Computed properties of Ga4AlP3Sb2 (Cm)

This crystal was modelled from Ga4AlAs3Sb2 (Cm; itself made from GaAs by substitution) by replacing As by P.

Method
We optimised the atoms and lattice with plane-wave PBE in VASP, keeping the symmetry. We then ran the hybrid HSE06@PBE (GPAW) on the result. For comparison we relaxed it with the machine-learned potential PET-OMAD-S+D3(BJ).

Computing times, on virtual CPUs of a shared server
Method | k-points | One run
PBE (VASP) | 7×7×7 | not given
HSE06@PBE (GPAW) | 4×4×4 | 17 min on 4 CPUs
PET-OMAD-S+D3(BJ) | n/a | under 1 s on 1 CPU
One run is the wall time to compute the 10-atom cell from scratch, at fixed geometry with those k-points, plus any analysis of its bands, orbitals and charges, which differs between methods.

The HSE06@PBE k-mesh misses a band edge, which was reached by a step of 0.14 eV along the PBE bands. The formation energy's elemental references include orthorhombic P.

Structure
The crystal is monoclinic (Cm). Its primitive cell in POSCAR format:
Ga4AlP3Sb2
1.0
-4.089 0 0
2.0445 -6.7807 0.0032
2.0445 -1.8354 8.701
Al Ga P Sb
1 4 3 2
Direct
0.6002 0.773 0.4273
0.9905 0.9834 0.9976
0.2134 0.6199 0.8069
0.381 0.1929 0.569
0.8133 0.4285 0.1982
0.8013 0.6527 0.9499
0.1979 0.8393 0.5564
0.4008 0.4587 0.3429
0.6057 0.0471 0.1642
0.9961 0.2545 0.7377

Stability
At 0 K, PET-OMAD-S+D3(BJ) finds no imaginary vibration in a supercell of 40 atoms.

Properties
Property | Method and value
Band gap (eV) | PBE gives 0.49, HSE06@PBE gives 1.09
Formation energy (eV/atom) | PBE gives −0.297, PET-OMAD-S+D3(BJ) gives −0.235
Volume per atom (Å³) | PBE gives 24.12, PET-OMAD-S+D3(BJ) gives 22.39
Bulk modulus (GPa) | PET-OMAD-S+D3(BJ) gives 70

In PBE the gap is direct; the valence edge is mainly Sb p and Ga p; the conduction edge is mainly Ga s and P s.